Orthorhombic RuPtCuAl3 from first principles

The starting structure is that of RuAl2 (I4/mmm), with 1/4 of the Al replaced by Pt and 1/2 of the Ru replaced by Cu in one ordered arrangement.

Method
Our DFT code relaxed the cell in r2SCAN, with our DFT code's soft PAW datasets, plane waves to 500 eV, Gaussian smearing of 0.1 eV. A copy was also relaxed with the hybrid HSE06 (our DFT code).

Computing times, on virtual CPUs of a shared AMD EPYC server
Method | k-points | One run
r2SCAN (our DFT code) | 9×10×10 | 78 s on 1 CPU
r2SCAN+SOC (our DFT code) | 9×10×10 | 2.4 min on 6 CPUs
HSE06 (our DFT code) | 7×8×8 | 85 s on 4 CPUs
HISS+SOC (our DFT code) | 7×8×8 | 2.6 min on 16 CPUs
PBEsol+DMFT (w2dynamics) | 8×10×10 | not given
One run is the wall time to compute the 6-atom cell from scratch, at fixed geometry with those k-points, plus any analysis of its bands, orbitals and charges, which differs between methods. DMFT's k-points and times are for primitive cells, which can have fewer atoms, and one run covers its bands and all the iterations of its loop.

The plasma energy is the unscreened one, from the bands' slopes on the Fermi surface, which was sampled on a fine grid of its own, and not on the k-mesh. It is not the plasmon's energy, which is shifted by transitions between bands. Among metals that have been measured, Drude fits to optical data mostly come within 10% of such values for simple and noble metals. They are up to about 40% lower for transition metals and their compounds, and lower still for strongly correlated ones. The mean over directions is a root mean square. Spin-orbit coupling can matter with Pt: in tests on metals with 5d elements, it lowered the plasma energy by 5% typically and 17% at most. The resistivity is only the part that phonons cause in a perfect, ordered crystal, by the Boltzmann equation with harmonic phonons and no thermal expansion. In tests, half of 74 compounds measured 1.1 to 2 times r2SCAN's value, or 1.2 to 2.1 times PBEsol's, in part from their defects. A quarter measured more, carbides often several times as much, and a few about a third less than was computed. Spin-orbit coupling is left out, and can matter with Pt: in tests with Ta, W, Re, Ir and Pt, leaving it out put the resistivity 4 to 36% low. The mean over directions is the inverse of the mean conductivity, and is near a polycrystal's value. HSE06 tends to make a metal's bands too wide and its moments too large, so a GGA is often nearer to measurement.

Structure
Orthorhombic, Amm2 (No. 38), with a = 3.980 Å, b = 4.021 Å, c = 10.390 Å
Al 2a (0, 0, 0.6567), 2b (1/2, 0, 0.1584), 2b (1/2, 0, 0.8586)
Cu 2b (1/2, 0, 0.5009)
Ru 2a (0, 0, 0.0166)
Pt 2a (0, 0, 0.3090)

Stability
At 0 K, r2SCAN finds no imaginary vibration in a supercell of 288 atoms.

Properties
Method | Formation energy (eV/atom) | Volume per atom (Å³) | Resistivity from phonons at 300 K (mean over directions), in μΩ cm | Drude plasma energy (mean over directions), in eV
r2SCAN | −0.569 | 13.86 | 31.5 | 4.77
HSE06 | −0.640 | 13.91 | n/a | n/a

It has no band gap in r2SCAN. It has none in HSE06 or HISS+SOC either. BLYP in the program VASP disagrees on the volume per atom, giving 14.95 Å³. Dynamical mean-field theory (PBEsol+DMFT in w2dynamics; U = 4.7 eV and J = 0.62 eV on Ru d) describes the paramagnet at 600 K. Such results depend on U and J. The paramagnet is a Fermi liquid. It has a mass enhancement of 1.1 and no large unscreened d moment.